Relaxed structures: HfFeSe

Films of HfFeSe with (110) faces were cut to different thicknesses. Each has the bulk's composition, and bare surfaces. The in-plane lattice was held at the bulk's, and all atoms relaxed.

The (110) surface of HfFeSe (F-43m), 4.1 Å film, relaxed in PBEsol (VASP) (doubtful):
6
Lattice="5.7378 0 0 0 4.0572 0 0 0 15.0286" pbc="T T F"
Hf 0.054 2.029 6.475
Se 2.892 2.029 6.529
Fe 4.226 0 6.648
Fe 1.357 2.029 8.381
Se 0.023 0 8.5
Hf 2.923 0 8.553

The (110) surface of HfFeSe (F-43m), 6.1 Å film, relaxed in PBEsol (VASP) (doubtful):
9
Lattice="5.7378 0 0 0 4.0572 0 0 0 17.0572" pbc="T T F"
Hf 0.067 2.029 6.487
Se 2.9 2.029 6.498
Fe 4.308 0 6.61
Hf 2.852 0 8.529
Se 5.697 0 8.529
Fe 1.286 2.029 8.529
Fe 4.308 0 10.448
Hf 0.067 2.029 10.57
Se 2.9 2.029 10.559

The (110) surface of HfFeSe (F-43m), 8.1 Å film, relaxed in PBEsol (VASP) (doubtful):
12
Lattice="5.7378 0 0 0 4.0572 0 0 0 19.0859" pbc="T T F"
Hf 0.079 2.029 6.472
Se 2.912 2.029 6.498
Fe 4.329 0 6.617
Hf 2.842 0 8.506
Se 5.715 0 8.519
Fe 1.336 2.029 8.512
Fe 4.205 0 10.574
Se 2.846 2.029 10.567
Hf 5.711 2.029 10.579
Fe 1.461 2.029 12.469
Se 0.043 0 12.587
Hf 2.948 0 12.614

The (110) surface of HfFeSe (F-43m), 10.1 Å film, relaxed in PBEsol (VASP) (doubtful):
15
Lattice="5.7378 0 0 0 4.0572 0 0 0 21.1145" pbc="T T F"
Hf 0.1 2.029 6.474
Se 2.926 2.029 6.5
Fe 4.35 0 6.616
Hf 2.856 0 8.494
Se 5.722 0 8.528
Fe 1.348 2.029 8.518
Fe 4.243 0 10.557
Se 2.82 2.029 10.557
Hf 5.671 2.029 10.557
Hf 2.856 0 12.621
Se 5.722 0 12.586
Fe 1.348 2.029 12.597
Fe 4.35 0 14.499
Hf 0.1 2.029 14.641
Se 2.926 2.029 14.614
